Relaxed structures: W2Mo2S5Se3

The amount of I in a sheet of W2Mo2S5Se3 was varied, by putting it in place of one Se atom (site 2 of 3) in cells of 36 and 24 atoms. In each cell the atoms and the in-plane lattice relaxed.

A sheet of W2Mo2S5Se3, relaxed in r2SCAN (VASP):
12
Lattice="11.1953 0 0 0 3.2342 0 0 0 16.3293" pbc="T T F"
S 4.66 1.617 6.511
S 1.845 0 6.574
S 7.46 0 6.568
S 10.255 1.617 6.595
Mo 3.75 0 8.068
Mo 9.32 0 8.123
W 0.926 1.617 8.108
W 6.491 1.617 8.072
S 4.656 1.617 9.603
Se 1.902 0 9.794
Se 7.411 0 9.788
Se 10.257 1.617 9.818

A sheet of W2Mo2S5Se3, relaxed in PBEsol (GPAW):
12
Lattice="11.043 0 0 0 3.1909 0 0 0 16.3293" pbc="T T F"
S 4.593 1.595 6.507
S 1.823 0 6.563
S 7.363 0 6.557
S 10.111 1.595 6.586
Mo 3.696 0 8.069
Mo 9.192 0 8.121
W 0.914 1.595 8.106
W 6.407 1.595 8.072
S 4.59 1.595 9.612
Se 1.877 0 9.804
Se 7.314 0 9.798
Se 10.115 1.595 9.825

I substituting for Se (site 2 of 3) in a sheet of W2Mo2S5Se3, 11.1% I, spin-polarized, relaxed in r2SCAN (VASP):
36
Lattice="11.2201 0 0 0 9.7402 0 0 0 16.3293" pbc="T T F"
S 7.5 0 6.542
S 4.685 1.653 6.466
S 7.486 3.254 6.531
S 4.653 4.87 6.496
S 7.486 6.486 6.531
S 4.685 8.087 6.466
S 10.309 1.627 6.6
S 1.832 3.229 6.593
S 10.286 4.87 6.578
S 1.832 6.512 6.593
S 10.309 8.114 6.6
S 1.848 0 6.661
Mo 3.837 0 7.985
W 6.518 1.633 8.03
W 6.505 4.87 8.036
W 6.518 8.107 8.03
Mo 9.355 0 8.116
Mo 3.757 3.249 8.059
Mo 9.337 3.253 8.1
W 0.92 4.87 8.106
Mo 3.757 6.491 8.059
Mo 9.337 6.487 8.1
W 0.91 1.639 8.158
W 0.91 8.102 8.158
S 4.687 1.619 9.563
S 4.677 4.87 9.58
S 4.687 8.121 9.563
Se 7.421 0 9.748
Se 10.229 1.646 9.819
Se 1.912 3.282 9.799
Se 7.418 3.25 9.752
Se 10.265 4.87 9.803
Se 1.912 6.458 9.799
Se 7.418 6.49 9.752
Se 10.229 8.094 9.819
I 1.826 0 10.271

I substituting for Se (site 2 of 3) in a sheet of W2Mo2S5Se3, 11.1% I, spin-polarized, relaxed in PBEsol (GPAW):
36
Lattice="11.0622 0 0 0 9.5949 0 0 0 16.3293" pbc="T T F"
S 7.399 0 6.536
S 4.614 1.613 6.471
S 7.383 3.203 6.525
S 4.583 4.797 6.494
S 7.383 6.392 6.525
S 4.614 7.982 6.471
S 1.821 0 6.633
S 10.156 1.6 6.585
S 1.811 3.179 6.575
S 10.135 4.797 6.567
S 1.811 6.416 6.575
S 10.156 7.995 6.585
Mo 3.763 0 8.008
W 6.429 1.605 8.038
W 6.416 4.797 8.038
W 6.429 7.99 8.038
Mo 9.224 0 8.117
W 0.893 1.608 8.146
Mo 3.703 3.188 8.058
Mo 9.205 3.201 8.099
W 0.909 4.797 8.097
Mo 3.703 6.406 8.058
Mo 9.205 6.394 8.099
W 0.893 7.986 8.146
S 4.62 1.593 9.584
S 4.604 4.797 9.587
S 4.62 8.002 9.584
Se 7.324 0 9.768
Se 10.088 1.617 9.832
Se 1.885 3.233 9.805
Se 7.319 3.203 9.767
Se 10.122 4.797 9.808
Se 1.885 6.362 9.805
Se 7.319 6.392 9.767
Se 10.088 7.978 9.832
I 1.822 0 10.238

I substituting for Se (site 2 of 3) in a sheet of W2Mo2S5Se3, 16.7% I, spin-polarized, relaxed in r2SCAN (VASP):
24
Lattice="11.2346 0 0 0 6.5062 0 0 0 16.3293" pbc="T T F"
S 7.508 0 6.527
S 4.684 1.657 6.459
S 7.506 3.253 6.513
S 4.684 4.849 6.459
S 10.326 1.629 6.591
S 1.818 3.253 6.614
S 10.326 4.877 6.591
S 1.851 0 6.657
Mo 3.845 0 7.977
W 6.526 1.635 8.014
W 6.526 4.871 8.014
Mo 9.364 0 8.103
Mo 3.758 3.253 8.059
Mo 9.347 3.253 8.091
W 0.907 1.634 8.154
W 0.907 4.872 8.154
S 4.699 1.622 9.552
S 4.699 4.884 9.552
Se 7.427 0 9.73
Se 7.423 3.253 9.736
Se 10.236 1.641 9.81
Se 1.916 3.253 9.807
Se 10.236 4.865 9.81
I 1.833 0 10.266
